Computed properties of BeZn3Se2STe (Cm)

This crystal was modelled from CdHg3Se3Te (R3m; itself made from HgSe by substitution) by replacing 33.3% of the Se by S in an ordered pattern, then replacing Hg by Zn, then replacing Cd by Be.

Method
We optimised the atoms and lattice with plane-wave HSE06 in our DFT code, keeping the symmetry. For comparison we relaxed it with r2SCAN (our DFT code) and the machine-learned potential PET-MAD-S 1.6.

Computing times, on virtual CPUs of a shared AMD EPYC server
Method | k-points | One run
HSE06 (our DFT code) | 3×3×3 | 72 s on 1 CPU
r2SCAN (our DFT code) | 5×5×5 | 88 s on 1 CPU
SCAN (VASP) | 5×5×5 | not given
mTASK (VASP) | 5×5×5 | not given
TPSSh (VASP) | 3×3×3 | not given
PET-MAD-S 1.6 | n/a | under 1 s on 1 CPU
One run is the wall time to compute the 8-atom cell from scratch, at fixed geometry with those k-points, plus any analysis of its bands, orbitals and charges, which differs between methods. Semilocal runs correct the energies, forces and stresses of HSE06 (our DFT code) for a coarse k-mesh, and a single run's time leaves them out.

Spin-orbit coupling is left out of the properties listed below, though the crystal holds Te. The formation energy's elemental references include the S8 molecule. The HSE06 k-mesh is coarse, which can put its gap about 0.05 eV off.

Structure
{"space_group": "Cm (No. 8)", "abc_angstrom": [7.932, 7.927, 5.615], "angles": [90, 90.54, 90], "sites": [["S", "2a", 0.2361, 0, 0.2337], ["Se", "4b", 0.0012, 0.2353, 0.7642], ["Be", "2a", 0.0183, 0, 0.9987], ["Te", "2a", 0.7641, 0, 0.2363], ["Zn", "2a", 0.4837, 0, 0.9977], ["Zn", "4b", 0.2477, 0.2358, 0.5026]]}

Properties
Band gap (eV): HSE06 gives 2.38, r2SCAN gives 1.93
Formation energy (eV/atom): HSE06 gives −0.792, r2SCAN gives −0.779, PET-MAD-S 1.6 gives −0.808
Volume per atom (Å³): HSE06 gives 22.06, r2SCAN gives 21.83, PET-MAD-S 1.6 gives 21.82
Bulk modulus (GPa): PET-MAD-S 1.6 gives 62

In HSE06 the gap is direct. mTASK in the program VASP disagrees on the band gap, giving 3.03 eV. PBEsol+D3 in the program GPAW disagrees on the band gap, giving 1.33 eV.

Stability
At 0 K, HSE06 finds no imaginary vibration at the zone centre.